RuCoAl2 (I41/amd)

RuCoAl2 was derived from RuFeAl2 (P4/mmm; itself made from FeAl by substitution) by replacing Fe by Co, then rearranging the Co and Ru atoms into a pattern of space group I41/amd.

VASP relaxed the cell in PBEsol, with PBE PAW potentials (Al, Co, Ru_pv), a 450 eV cutoff, Gaussian smearing of 0.1 eV. That geometry also served for rSCAN (VASP). A copy was also relaxed with the machine-learned potential MACE-MPA-0.

Computing times, on virtual CPUs of a shared server
Method | k-points | One run
PBEsol (VASP) | 6×6×6 | 2.4 min on 4 CPUs
rSCAN (VASP) | 6×6×6 | 4 min on 12 CPUs
MACE-MPA-0 | n/a | under 1 s on 1 CPU
One run is the wall time to compute the 16-atom cell from scratch, at fixed geometry with those k-points, plus any analysis of its bands, orbitals and charges, which differs between methods.

The density of states is a broadened average over interpolated bands, and can be 20% or more from the value at the Fermi level itself. The properties listed below are for a state with no moment on Co.

Method | Formation energy (eV/atom) | Volume per atom (Å³) | Bulk modulus (GPa) | Density of states within 0.4 eV of E_F (states/eV per atom)
PBEsol | −0.632 | 12.30 | n/a | 0.56
MACE-MPA-0 | −0.635 | 12.70 | 186 | n/a
rSCAN | n/a | n/a | n/a | 0.47

It has no band gap in PBEsol, and the states at the Fermi level are mainly Co d and Ru d.

At 0 K, MACE-MPA-0 finds no imaginary vibration in a supercell of 64 atoms. In PBEsol another ordering, of space group P4/mmm, lies 5 meV/atom lower.

The crystal is tetragonal (I41/amd). Its primitive cell in extended XYZ format, in Å:
16
Lattice="0 5.8246 0 -5.8246 0 0 2.9123 2.9123 5.8022" pbc="T T T"
Al 0.027 5.797 4.398
Al -2.94 5.797 4.398
Al 0.027 2.94 4.398
Al -2.94 2.94 4.398
Al 0.027 5.852 1.497
Al -2.94 5.852 1.497
Al 0.027 2.885 1.497
Al -2.94 2.885 1.497
Co -4.368 1.456 0.063
Co -1.456 1.456 0.03
Co 1.456 7.281 2.931
Co 1.456 4.368 2.964
Ru -4.368 4.368 0.059
Ru -1.456 4.368 0.033
Ru -1.456 7.281 2.934
Ru -1.456 4.368 2.96